Mn2PtPd (Pmmm)

The starting structure is that of MnPd (P4/mmm), with half of the Pd replaced by Pt in one ordered arrangement.

How was it computed?
Structure relaxed by PBEsol in the program VASP. Also run on that structure: all-electron LDA (FLEUR). Relaxed separately: the machine-learned potential PET-OMat-S.

Computing times, on virtual CPUs of a shared server
Method | k-points | One run
PBEsol (VASP) | 9×9×7 | not given
LDA (FLEUR) | 9×9×7 | 6.2 min on 8 CPUs
PET-OMat-S | n/a | under 1 s on 1 CPU
One run is the wall time to compute the 8-atom cell from scratch, at fixed geometry with those k-points, plus any analysis of its bands, orbitals and charges, which differs between methods.

The density of states is a broadened average over interpolated bands, and can be 20% or more from the value at the Fermi level itself. The formation energy's elemental references include antiferromagnetic fcc Mn. Bulk Mn2PtPd was computed with one antiparallel order, which can lower its symmetry. At its relaxed geometry under PBEsol, the parallel order ends about 295 meV per magnetic atom higher, and no other order was tried. A review of the runs doubts the density of states from PBEsol (VASP) and LDA (FLEUR), as the run may have ended in a false, metastable or unconverged electronic or spin state.

What does the calculation predict?
Property | PBEsol | PET-OMat-S | LDA
Formation energy (eV/atom) | −0.290 | −0.297 | n/a
Volume per atom (Å³) | 13.91 | 15.10 | n/a
Bulk modulus (GPa) | n/a | 121 | n/a
Density of states within 0.4 eV of E_F (states/eV per atom) | 0.57 | n/a | 0.69

It has no band gap in PBEsol.

What has been measured?
The measured ordered moment of Mn is 4.093 μB at 296 K (Kumar et al., 2018; on samples of about this composition whose sites are disordered; it includes the orbital moment), while PBEsol gives 3.54 μB.

What is known of its stability?
At 0 K, PET-OMat-S finds no imaginary vibration in a supercell of 64 atoms.

Where are the atoms?
The crystal is orthorhombic (Pmmm). Its 8-atom cell in POSCAR format:
Mn2PtPd
1.0
-2.7557 0 3.6606
-2.7557 0 -3.6606
0 -5.516 0
Mn Pd Pt
4 2 2
Direct
0 0 0.2517
0 0 0.7483
0.5 0.5 0.2517
0.5 0.5 0.7483
0.5 0 0
0 0.5 0
0.5 0 0.5
0 0.5 0.5